Relaxed structures: Zr2FeAl3

In Zr2FeAl3, one Zr atom in 8 was replaced by Sc, Hf or Ta. All runs used one cell of 24 atoms, in which the atoms and the lattice relaxed.

Sc substituting for Zr in Zr2FeAl3 (R-3m), 1 in 8, spin-polarized, relaxed in r2SCAN:
{"group": "R3m", "cell": {"a": 10.563, "c": 12.666}, "sites": [["Al", "9b", 0.0835, 0.1669, 0.1646], ["Al", "9b", 0.1663, 0.0831, 0.8326], ["Al", "18c", 0.0001, 0.2516, 0.5012], ["Fe", "3a", 0, 0, 0.9995], ["Fe", "9b", 0.0025, 0.5013, 0], ["Sc", "3a", 0, 0, 0.3744], ["Zr", "3a", 0, 0, 0.6252], ["Zr", "9b", 0.1669, 0.3339, 0.7067], ["Zr", "9b", 0.1678, 0.3356, 0.9606]]}

Sc substituting for Zr in Zr2FeAl3 (R-3m), 1 in 8, spin-polarized, relaxed in PBEsol:
{"group": "R3m", "cell": {"a": 10.469, "c": 12.451}, "sites": [["Al", "9b", 0.0835, 0.167, 0.1654], ["Al", "9b", 0.1663, 0.0831, 0.8331], ["Al", "18c", 0.0001, 0.2512, 0.5006], ["Fe", "3a", 0, 0, 0], ["Fe", "9b", 0.0014, 0.5007, 0.9999], ["Sc", "3a", 0, 0, 0.3734], ["Zr", "3a", 0, 0, 0.6281], ["Zr", "9b", 0.1669, 0.3338, 0.7054], ["Zr", "9b", 0.1675, 0.3349, 0.9613]]}

Hf substituting for Zr in Zr2FeAl3 (R-3m), 1 in 8, spin-polarized, relaxed in r2SCAN:
{"group": "R3m", "cell": {"a": 10.54, "c": 12.663}, "sites": [["Al", "9b", 0.0833, 0.1667, 0.1666], ["Al", "9b", 0.1669, 0.0834, 0.8329], ["Al", "18c", 0.0838, 0.4171, 0.1669], ["Fe", "3a", 0, 0, 0.0001], ["Fe", "9b", 0.0026, 0.5013, 0], ["Hf", "3a", 0, 0, 0.3731], ["Zr", "3a", 0, 0, 0.6263], ["Zr", "9b", 0.1668, 0.3336, 0.7067], ["Zr", "9b", 0.1671, 0.3342, 0.9602]]}

Hf substituting for Zr in Zr2FeAl3 (R-3m), 1 in 8, spin-polarized, relaxed in PBEsol:
{"group": "R3m", "cell": {"a": 10.448, "c": 12.46}, "sites": [["Al", "9b", 0.0833, 0.1666, 0.1661], ["Al", "9b", 0.1669, 0.0835, 0.8326], ["Al", "18c", 0.0838, 0.417, 0.1673], ["Fe", "3a", 0, 0, 0.9999], ["Fe", "9b", 0.0042, 0.5021, 0.0001], ["Hf", "3a", 0, 0, 0.3714], ["Zr", "3a", 0, 0, 0.6276], ["Zr", "9b", 0.1669, 0.3339, 0.7054], ["Zr", "9b", 0.1672, 0.3343, 0.9617]]}

Ta substituting for Zr in Zr2FeAl3 (R-3m), 1 in 8, spin-polarized, relaxed in r2SCAN:
{"group": "R3m", "cell": {"a": 10.495, "c": 12.613}, "sites": [["Al", "9b", 0.083, 0.166, 0.1693], ["Al", "9b", 0.1672, 0.0836, 0.8339], ["Al", "18c", 0.0857, 0.4188, 0.1653], ["Fe", "3a", 0, 0, 0.0012], ["Fe", "9b", 0.0017, 0.5009, 0.9998], ["Ta", "3a", 0, 0, 0.3738], ["Zr", "3a", 0, 0, 0.6237], ["Zr", "9b", 0.0002, 0.5001, 0.3731], ["Zr", "9b", 0.1685, 0.337, 0.9604]]}

Ta substituting for Zr in Zr2FeAl3 (R-3m), 1 in 8, spin-polarized, relaxed in PBEsol:
{"group": "R3m", "cell": {"a": 10.411, "c": 12.399}, "sites": [["Al", "9b", 0.083, 0.166, 0.1691], ["Al", "9b", 0.167, 0.0835, 0.8332], ["Al", "18c", 0.0855, 0.4187, 0.1657], ["Fe", "3a", 0, 0, 0.0011], ["Fe", "9b", 0.001, 0.5005, 0.9998], ["Ta", "3a", 0, 0, 0.3728], ["Zr", "3a", 0, 0, 0.6245], ["Zr", "9b", 0.167, 0.334, 0.7053], ["Zr", "9b", 0.1686, 0.3372, 0.9616]]}
